Ta3TiSi4 (Pm-3m)

This crystal was built from TaC (Fm-3m) by replacing 25% of the Ta by Ti in an ordered pattern, then replacing C by Si.

We optimised the atoms and lattice with plane-wave PBE in GPAW, keeping the symmetry. For comparison we relaxed it with the machine-learned potential PET-OMat-S.

Computing times, on virtual CPUs of a shared server
Method | k-points | One run
PBE (GPAW) | 9×9×9 | 1.9 min on 2 CPUs
rSCAN (VASP) | 9×9×9 | not given
PET-OMat-S | n/a | under 1 s on 1 CPU
One run is the wall time to compute the 8-atom cell from scratch, at fixed geometry with those k-points, plus any analysis of its bands, orbitals and charges, which differs between methods.

A machine-learned potential finds that this structure, once disturbed, distorts and gains at least 292 meV per atom. The density of states is a broadened average over interpolated bands, and can be 20% or more from the value at the Fermi level itself.

Property | PBE | PET-OMat-S
Formation energy (eV/atom) | −0.158 | −0.166
Volume per atom (Å³) | 17.01 | 16.98
Bulk modulus (GPa) | n/a | 141
Density of states at E_F (states/eV per atom) | 0.61 | n/a

It has no band gap in PBE, and the states at the Fermi level are mainly Ta d and Ti d.

At 0 K, PET-OMat-S finds it unstable, with imaginary vibration at the zone centre (down to 87i cm⁻¹).

Cubic, Pm-3m (No. 221), with a = 5.143 Å
Si 1b (1/2, 1/2, 1/2), 3d (0, 0, 1/2)
Ti 1a (0, 0, 0)
Ta 3c (0, 1/2, 1/2)